Relaxed structures: Pd3Sb2

Films of Pd3Sb2 with (010) faces were cut to different thicknesses. Each has the bulk's composition, and bare surfaces. The in-plane lattice was held at the bulk's, and all atoms relaxed.

Pd3Sb2 (Ibam), relaxed in r2SCAN+rVV10:
{"group": "Ibam", "cell": {"a": 6.557, "b": 10.874, "c": 5.288}, "sites": [["Pd", "4a", 0, 0, 0.25], ["Pd", "8j", 0.1359, 0.3961, 0], ["Sb", "8j", 0.2431, 0.1534, 0]]}

The (010) surface of Pd3Sb2 (Ibam), 5.4 Å film, relaxed in r2SCAN:
10
Lattice="6.6021 0 0 0 5.3139 0 0 0 16.3624" pbc="T T F"
Sb 4.957 0 6.594
Sb 1.645 2.657 6.594
Pd 0.923 0 7.066
Pd 5.68 2.657 7.066
Pd 3.301 1.328 8.181
Pd 3.301 3.985 8.181
Pd 5.68 0 9.296
Pd 0.923 2.657 9.296
Sb 1.645 0 9.768
Sb 4.957 2.657 9.768

The (010) surface of Pd3Sb2 (Ibam), 5.4 Å film, relaxed in PBEsol:
10
Lattice="6.5105 0 0 0 5.2655 0 0 0 16.3624" pbc="T T F"
Sb 4.876 0 6.565
Sb 1.634 2.633 6.565
Pd 0.914 0 7.095
Pd 5.597 2.633 7.095
Pd 3.255 1.316 8.181
Pd 3.255 3.949 8.181
Pd 5.597 0 9.267
Pd 0.914 2.633 9.267
Sb 1.634 0 9.797
Sb 4.876 2.633 9.797

The (010) surface of Pd3Sb2 (Ibam), 5.4 Å film, relaxed in r2SCAN+rVV10:
10
Lattice="6.5578 0 0 0 5.2884 0 0 0 16.3624" pbc="T T F"
Sb 4.916 0 6.578
Sb 1.641 2.644 6.578
Pd 0.918 0 7.077
Pd 5.64 2.644 7.077
Pd 3.279 1.322 8.181
Pd 3.279 3.966 8.181
Pd 5.64 0 9.286
Pd 0.918 2.644 9.286
Sb 1.641 0 9.784
Sb 4.916 2.644 9.784

The (010) surface of Pd3Sb2 (Ibam), 10.9 Å film, relaxed in r2SCAN:
20
Lattice="6.6021 0 0 0 5.3139 0 0 0 21.7932" pbc="T T F"
Sb 4.949 0 6.526
Sb 1.653 2.657 6.526
Pd 0.889 0 7.13
Pd 5.713 2.657 7.13
Pd 3.301 1.328 8.133
Pd 3.301 3.985 8.133
Pd 5.666 0 9.332
Pd 0.936 2.657 9.332
Sb 1.683 0 9.81
Sb 4.919 2.657 9.81
Sb 4.984 0 11.983
Sb 1.618 2.657 11.983
Pd 2.365 0 12.461
Pd 4.237 2.657 12.461
Pd 0 1.328 13.66
Pd 0 3.985 13.66
Pd 4.19 0 14.663
Pd 2.412 2.657 14.663
Sb 1.648 0 15.267
Sb 4.954 2.657 15.267

The (010) surface of Pd3Sb2 (Ibam), 10.9 Å film, relaxed in PBEsol:
20
Lattice="6.5105 0 0 0 5.2655 0 0 0 21.7932" pbc="T T F"
Sb 4.874 0 6.517
Sb 1.636 2.633 6.517
Pd 0.885 0 7.164
Pd 5.626 2.633 7.164
Pd 3.255 1.316 8.149
Pd 3.255 3.949 8.149
Pd 5.585 0 9.317
Pd 0.925 2.633 9.317
Sb 1.668 0 9.847
Sb 4.842 2.633 9.847
Sb 4.924 0 11.946
Sb 1.587 2.633 11.946
Pd 2.33 0 12.477
Pd 4.181 2.633 12.477
Pd 0 1.316 13.644
Pd 0 3.949 13.644
Pd 4.14 0 14.629
Pd 2.37 2.633 14.629
Sb 1.619 0 15.276
Sb 4.892 2.633 15.276

The (010) surface of Pd3Sb2 (Ibam), 10.9 Å film, relaxed in r2SCAN+rVV10:
20
Lattice="6.5578 0 0 0 5.2884 0 0 0 21.7932" pbc="T T F"
Sb 4.909 0 6.52
Sb 1.649 2.644 6.52
Pd 0.884 0 7.146
Pd 5.674 2.644 7.146
Pd 3.279 1.322 8.146
Pd 3.279 3.966 8.146
Pd 5.627 0 9.331
Pd 0.931 2.644 9.331
Sb 1.675 0 9.826
Sb 4.883 2.644 9.826
Sb 4.954 0 11.967
Sb 1.604 2.644 11.967
Pd 2.348 0 12.463
Pd 4.21 2.644 12.463
Pd 0 1.322 13.648
Pd 0 3.966 13.648
Pd 4.163 0 14.647
Pd 2.395 2.644 14.647
Sb 1.63 0 15.274
Sb 4.928 2.644 15.274

The (010) surface of Pd3Sb2 (Ibam), 16.3 Å film, relaxed in r2SCAN:
30
Lattice="6.6021 0 0 0 5.3139 0 0 0 27.2241" pbc="T T F"
Sb 4.941 0 6.506
Sb 1.661 2.657 6.506
Pd 0.888 0 7.13
Pd 5.714 2.657 7.13
Pd 3.301 1.328 8.119
Pd 3.301 3.985 8.119
Pd 5.656 0 9.302
Pd 0.946 2.657 9.302
Sb 1.681 0 9.804
Sb 4.921 2.657 9.804
Sb 5.001 0 11.946
Sb 1.601 2.657 11.946
Pd 2.418 0 12.454
Pd 4.184 2.657 12.454
Pd 0 1.328 13.612
Pd 0 3.985 13.612
Pd 4.184 0 14.77
Pd 2.418 2.657 14.77
Sb 1.601 0 15.278
Sb 5.001 2.657 15.278
Sb 4.921 0 17.42
Sb 1.681 2.657 17.42
Pd 0.946 0 17.922
Pd 5.656 2.657 17.922
Pd 3.301 1.328 19.105
Pd 3.301 3.985 19.105
Pd 5.714 0 20.094
Pd 0.888 2.657 20.094
Sb 1.661 0 20.718
Sb 4.941 2.657 20.718

The (010) surface of Pd3Sb2 (Ibam), 16.3 Å film, relaxed in PBEsol:
30
Lattice="6.5105 0 0 0 5.2655 0 0 0 27.2241" pbc="T T F"
Sb 4.87 0 6.515
Sb 1.64 2.633 6.515
Pd 0.883 0 7.176
Pd 5.628 2.633 7.176
Pd 3.255 1.316 8.147
Pd 3.255 3.949 8.147
Pd 5.577 0 9.308
Pd 0.933 2.633 9.308
Sb 1.671 0 9.853
Sb 4.839 2.633 9.853
Sb 4.938 0 11.929
Sb 1.573 2.633 11.929
Pd 2.376 0 12.491
Pd 4.134 2.633 12.491
Pd 0 1.316 13.612
Pd 0 3.949 13.612
Pd 4.134 0 14.733
Pd 2.376 2.633 14.733
Sb 1.573 0 15.295
Sb 4.938 2.633 15.295
Sb 4.839 0 17.371
Sb 1.671 2.633 17.371
Pd 0.933 0 17.916
Pd 5.577 2.633 17.916
Pd 3.255 1.316 19.077
Pd 3.255 3.949 19.077
Pd 5.628 0 20.048
Pd 0.883 2.633 20.048
Sb 1.64 0 20.71
Sb 4.87 2.633 20.71

The (010) surface of Pd3Sb2 (Ibam), 16.3 Å film, relaxed in r2SCAN+rVV10:
30
Lattice="6.5578 0 0 0 5.2884 0 0 0 27.2241" pbc="T T F"
Sb 4.903 0 6.51
Sb 1.655 2.644 6.51
Pd 0.883 0 7.155
Pd 5.674 2.644 7.155
Pd 3.279 1.322 8.141
Pd 3.279 3.966 8.141
Pd 5.618 0 9.312
Pd 0.94 2.644 9.312
Sb 1.675 0 9.829
Sb 4.883 2.644 9.829
Sb 4.971 0 11.94
Sb 1.587 2.644 11.94
Pd 2.4 0 12.469
Pd 4.158 2.644 12.469
Pd 0 1.322 13.612
Pd 0 3.966 13.612
Pd 4.158 0 14.755
Pd 2.4 2.644 14.755
Sb 1.587 0 15.284
Sb 4.971 2.644 15.284
Sb 4.883 0 17.395
Sb 1.675 2.644 17.395
Pd 0.94 0 17.912
Pd 5.618 2.644 17.912
Pd 3.279 1.322 19.083
Pd 3.279 3.966 19.083
Pd 5.674 0 20.069
Pd 0.883 2.644 20.069
Sb 1.655 0 20.714
Sb 4.903 2.644 20.714

The (010) surface of Pd3Sb2 (Ibam), 21.7 Å film, relaxed in r2SCAN:
40
Lattice="6.6021 0 0 0 5.3139 0 0 0 32.6549" pbc="T T F"
Sb 4.946 0 6.512
Sb 1.656 2.657 6.512
Pd 0.89 0 7.118
Pd 5.712 2.657 7.118
Pd 3.301 1.328 8.111
Pd 3.301 3.985 8.111
Pd 5.654 0 9.304
Pd 0.948 2.657 9.304
Sb 1.681 0 9.792
Sb 4.921 2.657 9.792
Sb 5 0 11.949
Sb 1.602 2.657 11.949
Pd 2.416 0 12.442
Pd 4.186 2.657 12.442
Pd 0 1.328 13.607
Pd 0 3.985 13.607
Pd 4.194 0 14.743
Pd 2.408 2.657 14.743
Sb 1.608 0 15.272
Sb 4.994 2.657 15.272
Sb 4.909 0 17.383
Sb 1.693 2.657 17.383
Pd 0.893 0 17.912
Pd 5.709 2.657 17.912
Pd 3.301 1.328 19.048
Pd 3.301 3.985 19.048
Pd 5.717 0 20.213
Pd 0.885 2.657 20.213
Sb 1.699 0 20.706
Sb 4.903 2.657 20.706
Sb 4.982 0 22.863
Sb 1.62 2.657 22.863
Pd 2.353 0 23.351
Pd 4.249 2.657 23.351
Pd 0 1.328 24.544
Pd 0 3.985 24.544
Pd 4.191 0 25.537
Pd 2.411 2.657 25.537
Sb 1.645 0 26.143
Sb 4.957 2.657 26.143

The (010) surface of Pd3Sb2 (Ibam), 21.7 Å film, relaxed in PBEsol:
40
Lattice="6.5105 0 0 0 5.2655 0 0 0 32.6549" pbc="T T F"
Sb 4.874 0 6.53
Sb 1.636 2.633 6.53
Pd 0.885 0 7.179
Pd 5.625 2.633 7.179
Pd 3.255 1.316 8.151
Pd 3.255 3.949 8.151
Pd 5.576 0 9.321
Pd 0.935 2.633 9.321
Sb 1.67 0 9.855
Sb 4.84 2.633 9.855
Sb 4.936 0 11.944
Sb 1.574 2.633 11.944
Pd 2.374 0 12.492
Pd 4.136 2.633 12.492
Pd 0 1.316 13.618
Pd 0 3.949 13.618
Pd 4.141 0 14.727
Pd 2.369 2.633 14.727
Sb 1.576 0 15.302
Sb 4.935 2.633 15.302
Sb 4.831 0 17.353
Sb 1.679 2.633 17.353
Pd 0.886 0 17.928
Pd 5.625 2.633 17.928
Pd 3.255 1.316 19.037
Pd 3.255 3.949 19.037
Pd 5.63 0 20.163
Pd 0.881 2.633 20.163
Sb 1.681 0 20.711
Sb 4.83 2.633 20.711
Sb 4.926 0 22.8
Sb 1.585 2.633 22.8
Pd 2.32 0 23.334
Pd 4.19 2.633 23.334
Pd 0 1.316 24.504
Pd 0 3.949 24.504
Pd 4.141 0 25.476
Pd 2.37 2.633 25.476
Sb 1.619 0 26.125
Sb 4.892 2.633 26.125

The (010) surface of Pd3Sb2 (Ibam), 21.7 Å film, relaxed in r2SCAN+rVV10:
40
Lattice="6.5578 0 0 0 5.2884 0 0 0 32.6549" pbc="T T F"
Sb 4.907 0 6.525
Sb 1.651 2.644 6.525
Pd 0.886 0 7.152
Pd 5.672 2.644 7.152
Pd 3.279 1.322 8.142
Pd 3.279 3.966 8.142
Pd 5.616 0 9.323
Pd 0.942 2.644 9.323
Sb 1.673 0 9.827
Sb 4.884 2.644 9.827
Sb 4.97 0 11.952
Sb 1.588 2.644 11.952
Pd 2.397 0 12.466
Pd 4.161 2.644 12.466
Pd 0 1.322 13.616
Pd 0 3.966 13.616
Pd 4.167 0 14.74
Pd 2.391 2.644 14.74
Sb 1.593 0 15.287
Sb 4.965 2.644 15.287
Sb 4.872 0 17.368
Sb 1.686 2.644 17.368
Pd 0.888 0 17.915
Pd 5.669 2.644 17.915
Pd 3.279 1.322 19.039
Pd 3.279 3.966 19.039
Pd 5.676 0 20.189
Pd 0.882 2.644 20.189
Sb 1.691 0 20.703
Sb 4.867 2.644 20.703
Sb 4.952 0 22.828
Sb 1.605 2.644 22.828
Pd 2.337 0 23.332
Pd 4.221 2.644 23.332
Pd 0 1.322 24.513
Pd 0 3.966 24.513
Pd 4.164 0 25.503
Pd 2.393 2.644 25.503
Sb 1.628 0 26.13
Sb 4.93 2.644 26.13
